Relaxed structures: Zn4SSeTe2

One point defect at a time was put into Zn4SSeTe2: Zn vacancy (next to 2 S and 2 Te); Se vacancy; Te vacancy. The perfect cell has 32 atoms. Its lattice was held, and the atoms relaxed.

A neutral Zn vacancy (next to 2 S and 2 Te) in Zn4SSeTe2 (Amm2), 32-atom cell, relaxed in PBE (Quantum ESPRESSO):
{"group": "Imm2", "cell": {"a": 8.343, "b": 16.682, "c": 11.737}, "sites": [["S", "4d", 0, 0.1208, 0.624], ["S", "4d", 0, 0.3659, 0.6264], ["Se", "4d", 0, 0.1247, 0.1237], ["Se", "4d", 0, 0.3751, 0.1255], ["Te", "4c", 0.2271, 0.5, 0.867], ["Te", "4c", 0.2499, 0, 0.88], ["Te", "8e", 0.2457, 0.251, 0.8747], ["Zn", "2a", 0, 0, 0.2458], ["Zn", "2a", 0, 0, 0.7382], ["Zn", "2b", 0, 0.5, 0.2431], ["Zn", "4d", 0, 0.2461, 0.7259], ["Zn", "4d", 0, 0.2488, 0.2408], ["Zn", "8e", 0.2325, 0.3722, 0.5174], ["Zn", "8e", 0.2414, 0.12, 0.5105]]}

A neutral Se vacancy in Zn4SSeTe2 (Amm2), 32-atom cell, relaxed in PBE (Quantum ESPRESSO):
31
Lattice="0 -8.3425 0 8.3412 -4.1713 5.8686 -8.3412 4.1713 5.8686" pbc="T T T"
Te 0.222 -2.024 1.3
Te -0.003 -6.264 1.446
Zn -0.001 -4.101 2.978
Zn -4.127 -0.095 3.031
Zn 4.156 -8.402 3.097
Zn 4.104 -4.169 3.061
Zn 0.028 -0.073 3.086
Zn -4.62 -4.471 3.534
S 2.102 -8.366 4.406
S 6.235 -8.334 4.416
Se -2.097 -4.195 4.353
Se 2.046 -4.218 4.449
S -2.035 -0.005 4.376
Se 6.11 -4.228 4.557
Zn -5.956 2.565 5.21
Zn -2.054 -2.059 5.631
Zn 6.223 -10.317 5.733
Zn -2.045 -6.297 5.735
Zn 2.152 -2.038 5.734
Zn 2.174 -6.383 5.791
Zn 6.251 -6.445 5.941
Zn -6.23 -1.374 6.016
Te 0.005 -2.154 7.325
Te -4.12 -2.103 7.319
Te -4.191 2.072 7.3
Te 0.035 -6.259 7.399
Te 4.185 -2.102 7.386
Te 4.13 -6.53 7.563
Zn -0.584 -0.057 8.686
Zn -0.016 -4.176 9.062
S 2.118 -4.026 10.197

A neutral Te vacancy in Zn4SSeTe2 (Amm2), 32-atom cell, relaxed in PBE (Quantum ESPRESSO):
31
Lattice="0 -8.3425 0 8.3412 -4.1713 5.8686 -8.3412 4.1713 5.8686" pbc="T T T"
Te 0 -6.222 1.457
Te 0 -2.024 1.479
Zn 0 -8.275 3.12
Zn 4.189 -8.329 3.112
Zn 0 -4.119 3.052
Zn -4.189 0.013 3.112
Zn -4.134 -4.115 3.179
Zn 4.134 -4.115 3.179
S 2.068 -8.237 4.429
S -2.068 0.105 4.429
S 6.246 -8.364 4.473
Se -2.01 -4.03 4.525
Se 2.01 -4.03 4.525
S -6.246 -0.022 4.473
Zn 6.198 -10.522 5.708
Zn 6.265 -6.209 5.704
Zn -6.198 -2.179 5.708
Zn -6.265 2.133 5.704
Zn -2.082 -6.213 5.782
Zn 2.082 -6.213 5.782
Zn -1.895 -1.844 5.847
Zn 1.895 -1.844 5.847
Te 4.094 -10.374 7.384
Te 0 -6.36 7.39
Te 4.201 -6.241 7.363
Te -4.094 -2.031 7.384
Te -4.201 2.101 7.363
Zn 0 -0.768 7.57
Zn 0 -4.644 9.388
Se 2.014 -8.381 10.128
Se -2.014 -0.039 10.128
